BaLiZnAl (R3m)

BaLiZnAl was built from BaCuZnAl (R3m) by replacing Cu by Li.

How was it computed?
We optimised the atoms and lattice with plane-wave r2SCAN in VASP, keeping the symmetry. We then ran the hybrid HSE06 (VASP) on the result. For comparison we relaxed it with PBEsol (VASP) and the machine-learned potential SevenNet-0.

Computing times, on virtual CPUs of a shared Intel Xeon server
Method | k-points | One run
r2SCAN (VASP) | 9×9×9 | 5.8 min on 2 CPUs
PBEsol (VASP) | 9×9×9 | 2.3 min on 1 CPU
HSE06 (VASP) | 8×8×8 | 6.5 min on 16 CPUs
SevenNet-0 | n/a | under 1 s on 1 CPU
One run is the wall time to compute the 4-atom cell from scratch, at fixed geometry with those k-points, plus any analysis of its bands, orbitals and charges, which differs between methods. HSE06 (VASP) takes its exact exchange from every second k-point along each axis.

The Fermi velocity is from interpolated bands, which at times puts it 10 to 20% too low. HSE06 tends to make a metal's bands too wide and its moments too large, so a GGA is often nearer to measurement. The density of states is a broadened average over interpolated bands, and can be 20% or more from the value at the Fermi level itself.

Where are the atoms?
The crystal is trigonal (R3m). Its primitive cell in extended XYZ format, in Å:
4
Lattice="2.2788 3.9469 0 -2.2788 3.9469 0 0 -2.6313 5.8278" pbc="T T T"
Al 0 2.631 3.047
Li 0 5.263 2.469
Zn 0 0 3.245
Ba 0 5.263 5.714

What does the calculation predict?
Property | Method and value
Formation energy (eV/atom) | r2SCAN gives −0.249, PBEsol gives −0.191, SevenNet-0 gives −0.240
Volume per atom (Å³) | r2SCAN gives 26.21, PBEsol gives 25.28, SevenNet-0 gives 26.03
Bulk modulus (GPa) | SevenNet-0 gives 34
Density of states at E_F (states/eV per atom) | r2SCAN gives 0.42, HSE06 gives 0.32, PBEsol gives 0.53
Mean Fermi velocity (10⁵ m/s) | r2SCAN gives 4.5, HSE06 gives 5.6, PBEsol gives 3.9

It has no band gap in r2SCAN, and the states at the Fermi level are mainly Ba d and Zn p. It has none in HSE06 either. GAM in the program VASP disagrees on the formation energy, giving 0.264 eV/atom.

What is known of its stability?
At 0 K, SevenNet-0 finds a vibration that is very soft or unstable.